Relaxed structures: ScCu5

In ScCu5, one Sc atom in 4 was replaced by Ti, Lu or Ta. All runs used one cell of 24 atoms, in which the atoms and the lattice relaxed.

ScCu5 (F-43m), relaxed in optPBE-vdW (VASP):
{"group": "F-43m", "cell": {"a": 6.925}, "sites": [["Cu", "4c", 0.25, 0.25, 0.25], ["Cu", "16e", 0.1244, 0.1244, 0.6244], ["Sc", "4a", 0, 0, 0]]}

ScCu5 (F-43m), relaxed in r2SCAN+rVV10 (our DFT code):
{"group": "F-43m", "cell": {"a": 6.785}, "sites": [["Cu", "4c", 0.25, 0.25, 0.25], ["Cu", "16e", 0.1243, 0.1243, 0.6243], ["Sc", "4a", 0, 0, 0]]}

ScCu5 (F-43m), relaxed in HSE06 (our DFT code):
{"group": "F-43m", "cell": {"a": 6.903}, "sites": [["Cu", "4c", 0.25, 0.25, 0.25], ["Cu", "16e", 0.1243, 0.1243, 0.6243], ["Sc", "4a", 0, 0, 0]]}

ScCu5 (F-43m), relaxed in HSE12s (our DFT code):
{"group": "F-43m", "cell": {"a": 6.929}, "sites": [["Cu", "4c", 0.25, 0.25, 0.25], ["Cu", "16e", 0.1243, 0.1243, 0.6243], ["Sc", "4a", 0, 0, 0]]}

Ti substituting for Sc in ScCu5 (F-43m), 1 in 4, relaxed in r2SCAN (our DFT code):
{"group": "P-43m", "cell": {"a": 6.784}, "sites": [["Cu", "4e", 0.2442, 0.2442, 0.2442], ["Cu", "4e", 0.3755, 0.3755, 0.6245], ["Cu", "12i", 0.1227, 0.1227, 0.6276], ["Sc", "3c", 0, 0.5, 0.5], ["Ti", "1a", 0, 0, 0]]}

Ti substituting for Sc in ScCu5 (F-43m), 1 in 4, relaxed in PBEsol (our DFT code):
{"group": "P-43m", "cell": {"a": 6.751}, "sites": [["Cu", "4e", 0.2445, 0.2445, 0.2445], ["Cu", "4e", 0.3754, 0.3754, 0.6246], ["Cu", "12i", 0.1228, 0.1228, 0.6274], ["Sc", "3c", 0, 0.5, 0.5], ["Ti", "1a", 0, 0, 0]]}

Ti substituting for Sc in ScCu5 (F-43m), 1 in 4, relaxed in optPBE-vdW (VASP):
{"group": "P-43m", "cell": {"a": 6.896}, "sites": [["Cu", "4e", 0.2443, 0.2443, 0.2443], ["Cu", "4e", 0.3754, 0.3754, 0.6246], ["Cu", "12i", 0.1228, 0.1228, 0.6274], ["Sc", "3c", 0, 0.5, 0.5], ["Ti", "1a", 0, 0, 0]]}

Ti substituting for Sc in ScCu5 (F-43m), 1 in 4, relaxed in r2SCAN+rVV10 (our DFT code):
{"group": "P-43m", "cell": {"a": 6.756}, "sites": [["Cu", "4e", 0.2445, 0.2445, 0.2445], ["Cu", "4e", 0.3755, 0.3755, 0.6245], ["Cu", "12i", 0.1227, 0.1227, 0.6275], ["Sc", "3c", 0, 0.5, 0.5], ["Ti", "1a", 0, 0, 0]]}

Ti substituting for Sc in ScCu5 (F-43m), 1 in 4, relaxed in HSE06 (our DFT code):
{"group": "P-43m", "cell": {"a": 6.865}, "sites": [["Cu", "4e", 0.2441, 0.2441, 0.2441], ["Cu", "4e", 0.3755, 0.3755, 0.6245], ["Cu", "12i", 0.1225, 0.1225, 0.6278], ["Sc", "3c", 0, 0.5, 0.5], ["Ti", "1a", 0, 0, 0]]}

Lu substituting for Sc in ScCu5 (F-43m), 1 in 4, relaxed in r2SCAN (our DFT code):
{"group": "P-43m", "cell": {"a": 6.837}, "sites": [["Cu", "4e", 0.2529, 0.2529, 0.2529], ["Cu", "4e", 0.376, 0.376, 0.624], ["Cu", "12i", 0.1255, 0.1255, 0.6217], ["Lu", "1a", 0, 0, 0], ["Sc", "3c", 0, 0.5, 0.5]]}

Lu substituting for Sc in ScCu5 (F-43m), 1 in 4, relaxed in PBEsol (our DFT code):
{"group": "P-43m", "cell": {"a": 6.802}, "sites": [["Cu", "4e", 0.2529, 0.2529, 0.2529], ["Cu", "4e", 0.3759, 0.3759, 0.6241], ["Cu", "12i", 0.1256, 0.1256, 0.6218], ["Lu", "1a", 0, 0, 0], ["Sc", "3c", 0, 0.5, 0.5]]}

Lu substituting for Sc in ScCu5 (F-43m), 1 in 4, relaxed in optPBE-vdW (VASP):
{"group": "P-43m", "cell": {"a": 6.95}, "sites": [["Cu", "4e", 0.2535, 0.2535, 0.2535], ["Cu", "4e", 0.3759, 0.3759, 0.6241], ["Cu", "12i", 0.1258, 0.1258, 0.6216], ["Lu", "1a", 0, 0, 0], ["Sc", "3c", 0, 0.5, 0.5]]}

Lu substituting for Sc in ScCu5 (F-43m), 1 in 4, relaxed in r2SCAN+rVV10 (our DFT code):
{"group": "P-43m", "cell": {"a": 6.807}, "sites": [["Cu", "4e", 0.2527, 0.2527, 0.2527], ["Cu", "4e", 0.376, 0.376, 0.624], ["Cu", "12i", 0.1255, 0.1255, 0.6218], ["Lu", "1a", 0, 0, 0], ["Sc", "3c", 0, 0.5, 0.5]]}

Lu substituting for Sc in ScCu5 (F-43m), 1 in 4, relaxed in HSE06 (our DFT code):
{"group": "P-43m", "cell": {"a": 6.93}, "sites": [["Cu", "4e", 0.2533, 0.2533, 0.2533], ["Cu", "4e", 0.376, 0.376, 0.624], ["Cu", "12i", 0.1258, 0.1258, 0.6212], ["Lu", "1a", 0, 0, 0], ["Sc", "3c", 0, 0.5, 0.5]]}

Ta substituting for Sc in ScCu5 (F-43m), 1 in 4, relaxed in r2SCAN (our DFT code):
{"group": "P-43m", "cell": {"a": 6.786}, "sites": [["Cu", "4e", 0.2428, 0.2428, 0.2428], ["Cu", "4e", 0.3756, 0.3756, 0.6244], ["Cu", "12i", 0.1226, 0.1226, 0.6278], ["Sc", "3c", 0, 0.5, 0.5], ["Ta", "1a", 0, 0, 0]]}

Ta substituting for Sc in ScCu5 (F-43m), 1 in 4, relaxed in PBEsol (our DFT code):
{"group": "P-43m", "cell": {"a": 6.754}, "sites": [["Cu", "4e", 0.2433, 0.2433, 0.2433], ["Cu", "4e", 0.3755, 0.3755, 0.6245], ["Cu", "12i", 0.1228, 0.1228, 0.6275], ["Sc", "3c", 0, 0.5, 0.5], ["Ta", "1a", 0, 0, 0]]}

Ta substituting for Sc in ScCu5 (F-43m), 1 in 4, relaxed in optPBE-vdW (VASP):
{"group": "P-43m", "cell": {"a": 6.896}, "sites": [["Cu", "4e", 0.243, 0.243, 0.243], ["Cu", "4e", 0.3754, 0.3754, 0.6246], ["Cu", "12i", 0.1228, 0.1228, 0.6277], ["Sc", "3c", 0, 0.5, 0.5], ["Ta", "1a", 0, 0, 0]]}

Ta substituting for Sc in ScCu5 (F-43m), 1 in 4, relaxed in r2SCAN+rVV10 (our DFT code):
{"group": "P-43m", "cell": {"a": 6.759}, "sites": [["Cu", "4e", 0.2433, 0.2433, 0.2433], ["Cu", "4e", 0.3756, 0.3756, 0.6244], ["Cu", "12i", 0.1227, 0.1227, 0.6276], ["Sc", "3c", 0, 0.5, 0.5], ["Ta", "1a", 0, 0, 0]]}

Ta substituting for Sc in ScCu5 (F-43m), 1 in 4, relaxed in HSE06 (our DFT code):
{"group": "P-43m", "cell": {"a": 6.864}, "sites": [["Cu", "4e", 0.2425, 0.2425, 0.2425], ["Cu", "4e", 0.3755, 0.3755, 0.6245], ["Cu", "12i", 0.1224, 0.1224, 0.6281], ["Sc", "3c", 0, 0.5, 0.5], ["Ta", "1a", 0, 0, 0]]}

Ta substituting for Sc in ScCu5 (F-43m), 1 in 4, relaxed in HSE12s (our DFT code):
{"group": "P-43m", "cell": {"a": 6.887}, "sites": [["Cu", "4e", 0.2423, 0.2423, 0.2423], ["Cu", "4e", 0.3755, 0.3755, 0.6245], ["Cu", "12i", 0.1224, 0.1224, 0.6283], ["Sc", "3c", 0, 0.5, 0.5], ["Ta", "1a", 0, 0, 0]]}
